Relaxed structures: Li4Ba3Bi4

In Li4Ba3Bi4, one Bi atom in 12 (6-fold site) was replaced by Ge or Sb. All runs used one cell of 33 atoms, in which the atoms and the lattice relaxed.

Li4Ba3Bi4 (C2/m), relaxed in r2SCAN:
{"group": "C2/m", "cell": {"a": 9.37, "b": 16.819, "c": 5.111, "beta": 123.05}, "sites": [["Ba", "2a", 0, 0, 0], ["Ba", "4h", 0, 0.3689, 0.5], ["Bi", "4g", 0, 0.2138, 0], ["Bi", "4i", 0.1922, 0.5, 0.1918], ["Li", "8j", 0.1925, 0.1755, 0.6925]]}

Li4Ba3Bi4 (C2/m), relaxed in PBEsol:
{"group": "C2/m", "cell": {"a": 9.222, "b": 16.548, "c": 5.05, "beta": 123.2}, "sites": [["Ba", "2a", 0, 0, 0], ["Ba", "4h", 0, 0.3689, 0.5], ["Bi", "4g", 0, 0.2141, 0], ["Bi", "4i", 0.1951, 0.5, 0.1953], ["Li", "8j", 0.1917, 0.174, 0.6917]]}

Li4Ba3Bi4 (C2/m), relaxed in HSE06:
{"group": "C2/m", "cell": {"a": 9.333, "b": 16.753, "c": 5.101, "beta": 123.13}, "sites": [["Ba", "2a", 0, 0, 0], ["Ba", "4h", 0, 0.3686, 0.5], ["Bi", "4g", 0, 0.2138, 0], ["Bi", "4i", 0.1916, 0.5, 0.1913], ["Li", "8j", 0.1924, 0.1753, 0.6924]]}

Li4Ba3Bi4 (C2/m), relaxed in HSE03:
{"group": "C2/m", "cell": {"a": 9.341, "b": 16.766, "c": 5.104, "beta": 123.12}, "sites": [["Ba", "2a", 0, 0, 0], ["Ba", "4h", 0, 0.3687, 0.5], ["Bi", "4g", 0, 0.2139, 0], ["Bi", "4i", 0.1919, 0.5, 0.1916], ["Li", "8j", 0.1922, 0.1751, 0.6922]]}

Ge substituting for Bi (6-fold site) in Li4Ba3Bi4 (C2/m), 1 in 12, relaxed in r2SCAN:
33
Lattice="-5.0846 -7.8327 0 2.5423 3.9164 8.3736 -10.1778 7.8384 0" pbc="T T T"
Bi -2.568 -2.432 0.016
Bi -7.607 2.435 0.016
Ba -5.087 0.002 0.119
Ba -5.105 -3.989 2.195
Ba -10.176 3.921 2.198
Ba -5.07 3.992 2.195
Li -12.709 1.502 2.931
Li -7.643 6.341 2.931
Li -2.697 -1.474 2.959
Li -7.472 -1.446 2.959
Li -7.478 1.477 2.959
Li -2.703 1.45 2.959
Bi -10.156 -0.001 3.578
Ge -5.087 0.002 3.62
Bi -0.019 0.005 3.578
Bi -2.555 -3.92 4.788
Bi -7.62 3.924 4.788
Bi -2.545 3.918 4.817
Li -5.085 -2.325 5.325
Li -5.09 2.329 5.325
Li -10.164 2.412 5.435
Li -10.189 5.43 5.435
Li -0.018 2.43 5.473
Li -5.072 5.406 5.473
Ba -7.595 0.003 6.141
Ba -2.58 0.001 6.141
Ba -7.634 7.837 6.176
Bi -5.111 -1.505 8.366
Bi -5.064 1.509 8.366
Ba -7.606 3.927 8.372
Ba 2.516 3.909 8.372
Bi -10.179 6.312 8.361
Bi -5.089 9.363 8.361

Ge substituting for Bi (6-fold site) in Li4Ba3Bi4 (C2/m), 1 in 12, relaxed in PBEsol:
33
Lattice="-5.0247 -7.6973 0 2.5123 3.8487 8.2386 -10.0578 7.7028 0" pbc="T T T"
Bi -2.538 -2.366 0.017
Bi -7.517 2.369 0.017
Ba -5.027 0.002 0.115
Ba -5.044 -3.91 2.16
Ba -10.056 3.853 2.161
Ba -5.011 3.914 2.16
Li -7.396 -1.424 2.886
Li -2.654 -1.445 2.887
Li -7.401 1.449 2.887
Li -2.659 1.428 2.886
Li -12.561 1.471 2.857
Li -7.552 6.236 2.857
Bi -10.032 -0.003 3.524
Bi -0.022 0.007 3.524
Ge -5.027 0.002 3.568
Bi -2.524 -3.854 4.704
Bi -7.531 3.857 4.704
Bi -2.515 3.85 4.74
Li -5.026 -2.291 5.271
Li -5.029 2.294 5.271
Li -10.045 2.376 5.369
Li -0.016 2.394 5.409
Li -10.068 5.33 5.369
Li -5.014 5.307 5.409
Ba -7.506 0.002 6.041
Ba -2.549 0.002 6.041
Ba -7.544 7.702 6.075
Bi -5.047 -1.503 8.229
Bi -5.008 1.506 8.229
Ba 2.489 3.841 8.237
Ba -7.519 3.86 8.237
Bi -10.06 6.181 8.226
Bi -5.028 9.222 8.226

Ge substituting for Bi (6-fold site) in Li4Ba3Bi4 (C2/m), 1 in 12, relaxed in HSE06:
33
Lattice="-5.0786 -7.7912 0 2.5393 3.8956 8.3465 -10.1672 7.7977 0" pbc="T T T"
Bi -2.565 -2.426 0.012
Bi -7.599 2.43 0.012
Ba -5.082 0.002 0.125
Ba -5.099 -3.957 2.194
Ba -10.166 3.901 2.194
Ba -5.065 3.961 2.194
Li -2.688 -1.458 2.942
Li -7.477 -1.435 2.938
Li -2.687 1.439 2.938
Li -12.698 1.493 2.915
Li -7.476 1.462 2.942
Li -7.634 6.309 2.915
Bi -10.146 0.001 3.565
Ge -5.082 0.002 3.614
Bi -0.018 0.004 3.565
Bi -2.552 -3.899 4.771
Bi -7.612 3.903 4.771
Bi -2.543 3.898 4.796
Li -5.076 -2.318 5.331
Li -5.088 2.322 5.331
Li -10.153 2.401 5.421
Li -10.179 5.401 5.421
Li -0.019 2.417 5.456
Li -5.066 5.379 5.456
Ba -7.583 0.003 6.115
Ba -2.581 0.002 6.115
Ba -7.626 7.797 6.15
Bi -5.103 -1.49 8.341
Bi -5.061 1.495 8.341
Ba -7.598 3.907 8.344
Ba 2.513 3.889 8.344
Bi -10.168 6.285 8.333
Bi -5.085 9.308 8.333

Ge substituting for Bi (6-fold site) in Li4Ba3Bi4 (C2/m), 1 in 12, relaxed in HSE03:
33
Lattice="-5.0807 -7.8028 0 2.5403 3.9014 8.3506 -10.1708 7.8089 0" pbc="T T T"
Bi -2.565 -2.425 0.014
Bi -7.602 2.429 0.014
Ba -5.084 0.002 0.118
Ba -5.101 -3.964 2.193
Ba -10.169 3.907 2.195
Ba -5.067 3.968 2.193
Li -2.687 -1.462 2.942
Li -7.479 -1.438 2.939
Li -2.689 1.442 2.939
Li -12.702 1.494 2.914
Li -7.48 1.466 2.942
Li -7.636 6.319 2.914
Bi -10.149 0 3.568
Ge -5.084 0.002 3.614
Bi -0.018 0.004 3.568
Bi -2.553 -3.905 4.772
Bi -7.614 3.909 4.772
Bi -2.543 3.903 4.799
Li -5.079 -2.324 5.334
Li -5.088 2.328 5.334
Li -10.157 2.406 5.427
Li -10.182 5.407 5.427
Li -0.018 2.421 5.462
Li -5.069 5.386 5.462
Ba -7.588 0.003 6.12
Ba -2.579 0.001 6.12
Ba -7.629 7.808 6.155
Bi -5.105 -1.497 8.345
Bi -5.062 1.501 8.345
Ba -7.602 3.913 8.348
Ba 2.515 3.894 8.348
Bi -10.172 6.291 8.338
Bi -5.085 9.325 8.338

Sb substituting for Bi (6-fold site) in Li4Ba3Bi4 (C2/m), 1 in 12, relaxed in r2SCAN:
33
Lattice="-5.0995 -7.8449 0 2.5497 3.9224 8.4013 -10.1999 7.8455 0" pbc="T T T"
Bi -2.554 -2.418 0.004
Ba -10.193 0.004 0
Ba -5.1 0 0.028
Ba -0.006 -0.003 0
Bi -7.646 2.419 0.004
Ba -5.106 -3.945 2.204
Ba -10.2 3.923 2.205
Ba -5.093 3.945 2.204
Li -12.747 1.508 2.948
Li -7.653 6.338 2.948
Li -7.602 -1.495 2.96
Li -2.595 -1.503 2.959
Li -7.605 1.503 2.959
Li -2.598 1.496 2.96
Bi -10.19 -0.002 3.592
Sb -5.1 0 3.603
Bi -0.01 0.002 3.592
Bi -2.553 -3.925 4.808
Bi -7.647 3.925 4.808
Bi -2.55 3.923 4.816
Li -5.102 -2.383 5.413
Li -5.098 2.383 5.413
Li -10.197 2.413 5.45
Li -0.006 2.421 5.462
Li -10.203 5.433 5.45
Li -5.094 5.424 5.462
Ba -7.642 -0.001 6.191
Ba -2.558 0.001 6.191
Ba -7.65 7.845 6.196
Bi -5.105 -1.508 8.397
Bi -5.095 1.508 8.397
Bi -10.204 6.334 8.399
Bi -5.096 9.357 8.399

Sb substituting for Bi (6-fold site) in Li4Ba3Bi4 (C2/m), 1 in 12, relaxed in PBEsol:
33
Lattice="-5.0401 -7.7073 0 2.5201 3.8536 8.2629 -10.0813 7.708 0" pbc="T T T"
Bi -2.526 -2.354 0.004
Ba -10.075 0.004 -0.001
Ba -5.04 0 0.03
Ba -0.006 -0.003 -0.001
Bi -7.555 2.354 0.004
Ba -5.047 -3.873 2.17
Ba -10.081 3.854 2.17
Ba -5.034 3.873 2.17
Li -7.512 -1.464 2.884
Li -2.567 -1.47 2.885
Li -12.598 1.476 2.873
Li -7.514 1.47 2.885
Li -2.569 1.464 2.884
Li -7.564 6.233 2.873
Bi -10.07 -0.003 3.538
Sb -5.04 0 3.548
Bi -0.01 0.003 3.538
Bi -2.523 -3.857 4.724
Bi -7.558 3.858 4.724
Bi -2.52 3.854 4.733
Li -5.042 -2.344 5.349
Li -5.039 2.345 5.349
Li -10.078 2.376 5.386
Li -0.005 2.385 5.399
Li -10.084 5.333 5.386
Li -5.035 5.323 5.399
Ba -7.551 -0.001 6.086
Ba -2.53 0.002 6.086
Ba -7.561 7.708 6.094
Bi -5.043 -1.504 8.258
Bi -5.038 1.504 8.258
Bi -10.084 6.201 8.261
Bi -5.038 9.215 8.261

Sb substituting for Bi (6-fold site) in Li4Ba3Bi4 (C2/m), 1 in 12, relaxed in HSE06:
33
Lattice="-5.0907 -7.8071 0 2.5453 3.9035 8.3653 -10.182 7.8075 0" pbc="T T T"
Bi -2.55 -2.411 0.004
Ba -10.176 0.003 0
Ba -5.091 0 0.029
Ba -0.006 -0.003 0
Bi -7.632 2.411 0.004
Ba -5.097 -3.925 2.2
Ba -10.182 3.904 2.2
Ba -5.084 3.925 2.2
Li -7.589 -1.488 2.943
Li -2.59 -1.495 2.942
Li -12.724 1.5 2.932
Li -7.592 1.495 2.942
Li -2.593 1.488 2.943
Li -7.639 6.307 2.932
Bi -10.172 -0.002 3.576
Sb -5.091 0 3.586
Bi -0.01 0.003 3.576
Bi -2.548 -3.906 4.789
Bi -7.633 3.906 4.789
Bi -2.546 3.904 4.796
Li -5.093 -2.371 5.393
Li -10.178 2.401 5.43
Li -5.089 2.372 5.393
Li -0.005 2.41 5.443
Li -10.185 5.407 5.43
Li -5.086 5.398 5.443
Ba -7.628 -0.001 6.16
Ba -2.553 0.001 6.16
Ba -7.637 7.807 6.165
Bi -5.095 -1.496 8.36
Bi -5.087 1.496 8.36
Bi -10.185 6.309 8.363
Bi -5.088 9.306 8.363

Sb substituting for Bi (6-fold site) in Li4Ba3Bi4 (C2/m), 1 in 12, relaxed in HSE03:
33
Lattice="-5.094 -7.8148 0 2.547 3.9074 8.372 -10.1886 7.8152 0" pbc="T T T"
Bi -2.551 -2.411 0.004
Ba -10.183 0.004 0
Ba -5.094 0 0.029
Ba -0.006 -0.003 0
Bi -7.637 2.411 0.004
Ba -5.101 -3.929 2.2
Ba -10.189 3.908 2.201
Ba -5.088 3.929 2.2
Li -7.593 -1.488 2.942
Li -2.593 -1.495 2.942
Li -12.733 1.5 2.931
Li -7.596 1.495 2.942
Li -2.596 1.488 2.942
Li -7.645 6.315 2.931
Bi -10.178 -0.002 3.581
Sb -5.094 0 3.591
Bi -0.01 0.003 3.581
Bi -2.55 -3.91 4.791
Bi -7.638 3.91 4.791
Bi -2.547 3.908 4.799
Li -5.096 -2.374 5.4
Li -10.185 2.405 5.438
Li -5.092 2.375 5.4
Li -10.192 5.411 5.438
Li -0.005 2.414 5.451
Li -5.089 5.401 5.451
Ba -7.633 -0.001 6.166
Ba -2.555 0.002 6.166
Ba -7.642 7.815 6.172
Bi -5.099 -1.5 8.367
Bi -5.09 1.5 8.367
Bi -10.193 6.312 8.37
Bi -5.09 9.318 8.37
